Relaxed structures: Zr3FeRh2

In Zr3FeRh2, every Zr atom was replaced by Sc, Ti or Nb. Each began in the structure of Zr3FeRh2, and the atoms and the lattice relaxed within its symmetry.

Zr3FeRh2 (P4/mmm), spin-polarized, relaxed in PBEsol (our DFT code):
{"group": "P4/mmm", "cell": {"a": 3.211, "c": 9.687}, "sites": [["Fe", "1d", 0.5, 0.5, 0.5], ["Rh", "2h", 0.5, 0.5, 0.1679], ["Zr", "1a", 0, 0, 0], ["Zr", "2g", 0, 0, 0.3422]]}

Zr3FeRh2 (P4/mmm), spin-polarized, relaxed in TM (VASP):
{"group": "P4/mmm", "cell": {"a": 3.251, "c": 9.644}, "sites": [["Fe", "1d", 0.5, 0.5, 0.5], ["Rh", "2h", 0.5, 0.5, 0.166], ["Zr", "1a", 0, 0, 0], ["Zr", "2g", 0, 0, 0.3412]]}

Zr3FeRh2 (P4/mmm), spin-polarized, relaxed in HSE03 (our DFT code) (doubtful):
{"group": "P4/mmm", "cell": {"a": 3.273, "c": 9.867}, "sites": [["Fe", "1d", 0.5, 0.5, 0.5], ["Rh", "2h", 0.5, 0.5, 0.1587], ["Zr", "1a", 0, 0, 0], ["Zr", "2g", 0, 0, 0.333]]}

Zr3FeRh2 (P4/mmm), spin-polarized, relaxed in HSE06 (our DFT code) (doubtful):
{"group": "P4/mmm", "cell": {"a": 3.271, "c": 9.88}, "sites": [["Fe", "1d", 0.5, 0.5, 0.5], ["Rh", "2h", 0.5, 0.5, 0.1582], ["Zr", "1a", 0, 0, 0], ["Zr", "2g", 0, 0, 0.3335]]}

Sc3FeRh2 (P4/mmm), spin-polarized, relaxed in r2SCAN (VASP) (doubtful):
{"group": "P4/mmm", "cell": {"a": 3.187, "c": 9.881}, "sites": [["Fe", "1d", 0.5, 0.5, 0.5], ["Rh", "2h", 0.5, 0.5, 0.164], ["Sc", "1a", 0, 0, 0], ["Sc", "2g", 0, 0, 0.3295]]}

Sc3FeRh2 (P4/mmm), spin-polarized, relaxed in TM (VASP):
{"group": "P4/mmm", "cell": {"a": 3.168, "c": 9.521}, "sites": [["Fe", "1d", 0.5, 0.5, 0.5], ["Rh", "2h", 0.5, 0.5, 0.1681], ["Sc", "1a", 0, 0, 0], ["Sc", "2g", 0, 0, 0.3434]]}

Sc3FeRh2 (P4/mmm), spin-polarized, relaxed in HSE03 (our DFT code) (doubtful):
{"group": "P4/mmm", "cell": {"a": 3.181, "c": 10.016}, "sites": [["Fe", "1d", 0.5, 0.5, 0.5], ["Rh", "2h", 0.5, 0.5, 0.1619], ["Sc", "1a", 0, 0, 0], ["Sc", "2g", 0, 0, 0.3258]]}

Sc3FeRh2 (P4/mmm), spin-polarized, relaxed in HSE06 (our DFT code) (doubtful):
{"group": "P4/mmm", "cell": {"a": 3.179, "c": 10.017}, "sites": [["Fe", "1d", 0.5, 0.5, 0.5], ["Rh", "2h", 0.5, 0.5, 0.162], ["Sc", "1a", 0, 0, 0], ["Sc", "2g", 0, 0, 0.3257]]}

Ti3FeRh2 (P4/mmm), relaxed in PBEsol (our DFT code):
{"group": "P4/mmm", "cell": {"a": 2.921, "c": 9.683}, "sites": [["Fe", "1d", 0.5, 0.5, 0.5], ["Rh", "2h", 0.5, 0.5, 0.1787], ["Ti", "1a", 0, 0, 0], ["Ti", "2g", 0, 0, 0.3481]]}

Ti3FeRh2 (P4/mmm), relaxed in HSE03 (our DFT code):
{"group": "P4/mmm", "cell": {"a": 2.935, "c": 9.764}, "sites": [["Fe", "1d", 0.5, 0.5, 0.5], ["Rh", "2h", 0.5, 0.5, 0.1877], ["Ti", "1a", 0, 0, 0], ["Ti", "2g", 0, 0, 0.3481]]}

Ti3FeRh2 (P4/mmm), relaxed in HSE06 (our DFT code):
{"group": "P4/mmm", "cell": {"a": 2.932, "c": 9.779}, "sites": [["Fe", "1d", 0.5, 0.5, 0.5], ["Rh", "2h", 0.5, 0.5, 0.1889], ["Ti", "1a", 0, 0, 0], ["Ti", "2g", 0, 0, 0.3482]]}

Nb3FeRh2 (P4/mmm), spin-polarized, relaxed in r2SCAN (VASP) (doubtful):
{"group": "P4/mmm", "cell": {"a": 2.908, "c": 10.885}, "sites": [["Fe", "1d", 0.5, 0.5, 0.5], ["Nb", "1a", 0, 0, 0], ["Nb", "2g", 0, 0, 0.3461], ["Rh", "2h", 0.5, 0.5, 0.1755]]}

Nb3FeRh2 (P4/mmm), spin-polarized, relaxed in HSE03 (our DFT code) (doubtful):
{"group": "P4/mmm", "cell": {"a": 2.878, "c": 11.179}, "sites": [["Fe", "1d", 0.5, 0.5, 0.5], ["Nb", "1a", 0, 0, 0], ["Nb", "2g", 0, 0, 0.3378], ["Rh", "2h", 0.5, 0.5, 0.1729]]}

Nb3FeRh2 (P4/mmm), spin-polarized, relaxed in HSE06 (our DFT code) (doubtful):
{"group": "P4/mmm", "cell": {"a": 2.886, "c": 11.109}, "sites": [["Fe", "1d", 0.5, 0.5, 0.5], ["Nb", "1a", 0, 0, 0], ["Nb", "2g", 0, 0, 0.3382], ["Rh", "2h", 0.5, 0.5, 0.1741]]}

Ti3FeRh2 (P4/mmm), held on the lattice of Zr3FeRh2, spin-polarized, relaxed in PBEsol (our DFT code):
{"group": "P4/mmm", "cell": {"a": 3.211, "c": 9.688}, "sites": [["Fe", "1d", 0.5, 0.5, 0.5], ["Rh", "2h", 0.5, 0.5, 0.1622], ["Ti", "1a", 0, 0, 0], ["Ti", "2g", 0, 0, 0.3446]]}

Ti3FeRh2 (P4/mmm), held on the lattice of Zr3FeRh2, spin-polarized, relaxed in r2SCAN (VASP) (doubtful):
{"group": "P4/mmm", "cell": {"a": 3.263, "c": 9.749}, "sites": [["Fe", "1d", 0.5, 0.5, 0.5], ["Rh", "2h", 0.5, 0.5, 0.1573], ["Ti", "1a", 0, 0, 0], ["Ti", "2g", 0, 0, 0.3407]]}
